Relaxed structures: MgHgZn2Te4

In MgHgZn2Te4, one Hg atom in 4 was replaced by Ga or Sb. All runs used one cell of 32 atoms, in which the atoms and the lattice relaxed.

MgHgZn2Te4 (I-4), relaxed in r2SCAN+D3(BJ):
{"group": "I-4", "cell": {"a": 6.33, "c": 12.338}, "sites": [["Hg", "2b", 0, 0, 0.5], ["Mg", "2d", 0, 0.5, 0.75], ["Te", "8g", 0.2276, 0.2463, 0.127], ["Zn", "2a", 0, 0, 0], ["Zn", "2c", 0, 0.5, 0.25]]}

Ga substituting for Hg in MgHgZn2Te4 (I-4), 1 in 4, spin-polarized, relaxed in r2SCAN:
{"group": "I-4", "cell": {"a": 9.013, "c": 24.778}, "sites": [["Ga", "2a", 0, 0, 0], ["Hg", "2b", 0, 0, 0.5], ["Hg", "2c", 0, 0.5, 0.25], ["Hg", "2d", 0, 0.5, 0.75], ["Mg", "8g", 0.2486, 0.2503, 0.1247], ["Te", "8g", 0.0089, 0.2364, 0.8134], ["Te", "8g", 0.0094, 0.7374, 0.5638], ["Te", "8g", 0.0099, 0.7393, 0.0614], ["Te", "8g", 0.01, 0.2379, 0.3139], ["Zn", "4e", 0, 0, 0.2507], ["Zn", "4f", 0, 0.5, 0.5008], ["Zn", "8g", 0.2489, 0.249, 0.8752]]}

Ga substituting for Hg in MgHgZn2Te4 (I-4), 1 in 4, spin-polarized, relaxed in PBEsol:
{"group": "I-4", "cell": {"a": 8.963, "c": 24.511}, "sites": [["Ga", "2a", 0, 0, 0], ["Hg", "2b", 0, 0, 0.5], ["Hg", "2c", 0, 0.5, 0.25], ["Hg", "2d", 0, 0.5, 0.75], ["Mg", "8g", 0.2487, 0.2494, 0.1248], ["Te", "8g", 0.0098, 0.2355, 0.8128], ["Te", "8g", 0.0104, 0.738, 0.5637], ["Te", "8g", 0.0107, 0.7415, 0.0606], ["Te", "8g", 0.0114, 0.2388, 0.3144], ["Zn", "4e", 0, 0, 0.2517], ["Zn", "4f", 0, 0.5, 0.5014], ["Zn", "8g", 0.2473, 0.2487, 0.8752]]}

Ga substituting for Hg in MgHgZn2Te4 (I-4), 1 in 4, spin-polarized, relaxed in r2SCAN+D3(BJ):
{"group": "I-4", "cell": {"a": 8.965, "c": 24.583}, "sites": [["Ga", "2a", 0, 0, 0], ["Hg", "2b", 0, 0, 0.5], ["Hg", "2c", 0, 0.5, 0.25], ["Hg", "2d", 0, 0.5, 0.75], ["Mg", "8g", 0.2484, 0.2503, 0.1246], ["Te", "8g", 0.0088, 0.2363, 0.8134], ["Te", "8g", 0.0092, 0.7373, 0.5639], ["Te", "8g", 0.0097, 0.7394, 0.0613], ["Te", "8g", 0.0099, 0.2379, 0.3141], ["Zn", "4e", 0, 0, 0.2508], ["Zn", "4f", 0, 0.5, 0.5009], ["Zn", "8g", 0.2488, 0.7512, 0.1247]]}

Ga substituting for Hg in MgHgZn2Te4 (I-4), 1 in 4, spin-polarized, relaxed in HSE06:
{"group": "I-4", "cell": {"a": 8.98, "c": 25.122}, "sites": [["Ga", "2a", 0, 0, 0], ["Hg", "2b", 0, 0, 0.5], ["Hg", "2c", 0, 0.5, 0.25], ["Hg", "2d", 0, 0.5, 0.75], ["Mg", "8g", 0.2489, 0.251, 0.1248], ["Te", "8g", 0.008, 0.2382, 0.8135], ["Te", "8g", 0.0082, 0.7389, 0.5635], ["Te", "8g", 0.0087, 0.2383, 0.3132], ["Te", "8g", 0.009, 0.7387, 0.0622], ["Zn", "4e", 0, 0, 0.2499], ["Zn", "4f", 0, 0.5, 0.5006], ["Zn", "8g", 0.2496, 0.7499, 0.125]]}

Sb substituting for Hg in MgHgZn2Te4 (I-4), 1 in 4, relaxed in r2SCAN:
{"group": "I-4", "cell": {"a": 9.129, "c": 24.619}, "sites": [["Hg", "2b", 0, 0, 0.5], ["Hg", "2c", 0, 0.5, 0.25], ["Hg", "2d", 0, 0.5, 0.75], ["Mg", "8g", 0.2486, 0.2486, 0.626], ["Sb", "2a", 0, 0, 0], ["Te", "8g", 0.0092, 0.2349, 0.3127], ["Te", "8g", 0.0096, 0.7392, 0.5645], ["Te", "8g", 0.0098, 0.2354, 0.8143], ["Te", "8g", 0.01, 0.7209, 0.0645], ["Zn", "4e", 0, 0, 0.2491], ["Zn", "4f", 0, 0.5, 0.5045], ["Zn", "8g", 0.2473, 0.7519, 0.6265]]}

Sb substituting for Hg in MgHgZn2Te4 (I-4), 1 in 4, relaxed in PBEsol:
{"group": "I-4", "cell": {"a": 9.071, "c": 24.368}, "sites": [["Hg", "2b", 0, 0, 0.5], ["Hg", "2c", 0, 0.5, 0.25], ["Hg", "2d", 0, 0.5, 0.75], ["Mg", "8g", 0.2486, 0.2492, 0.626], ["Sb", "2a", 0, 0, 0], ["Te", "8g", 0.0098, 0.2358, 0.3125], ["Te", "8g", 0.0108, 0.7401, 0.5643], ["Te", "8g", 0.0109, 0.7207, 0.0644], ["Te", "8g", 0.011, 0.2361, 0.8138], ["Zn", "4e", 0, 0, 0.2494], ["Zn", "4f", 0, 0.5, 0.5048], ["Zn", "8g", 0.2478, 0.7519, 0.6265]]}

Sb substituting for Hg in MgHgZn2Te4 (I-4), 1 in 4, relaxed in r2SCAN+D3(BJ):
{"group": "I-4", "cell": {"a": 9.083, "c": 24.397}, "sites": [["Hg", "2b", 0, 0, 0.5], ["Hg", "2c", 0, 0.5, 0.25], ["Hg", "2d", 0, 0.5, 0.75], ["Mg", "8g", 0.2487, 0.7511, 0.374], ["Sb", "2a", 0, 0, 0], ["Te", "8g", 0.009, 0.235, 0.3128], ["Te", "8g", 0.0096, 0.7394, 0.5646], ["Te", "8g", 0.0097, 0.2353, 0.8144], ["Te", "8g", 0.0099, 0.7205, 0.0645], ["Zn", "4e", 0, 0, 0.2491], ["Zn", "4f", 0, 0.5, 0.5048], ["Zn", "8g", 0.2477, 0.7519, 0.6265]]}

Sb substituting for Hg in MgHgZn2Te4 (I-4), 1 in 4, relaxed in HSE06:
{"group": "I-4", "cell": {"a": 9.094, "c": 24.925}, "sites": [["Hg", "2b", 0, 0, 0.5], ["Hg", "2c", 0, 0.5, 0.25], ["Hg", "2d", 0, 0.5, 0.75], ["Mg", "8g", 0.2482, 0.7498, 0.3744], ["Sb", "2a", 0, 0, 0], ["Te", "8g", 0.0078, 0.2367, 0.3121], ["Te", "8g", 0.008, 0.7406, 0.5644], ["Te", "8g", 0.0087, 0.2379, 0.8142], ["Te", "8g", 0.01, 0.7206, 0.0645], ["Zn", "4e", 0, 0, 0.2486], ["Zn", "4f", 0, 0.5, 0.5045], ["Zn", "8g", 0.2473, 0.7527, 0.6264]]}
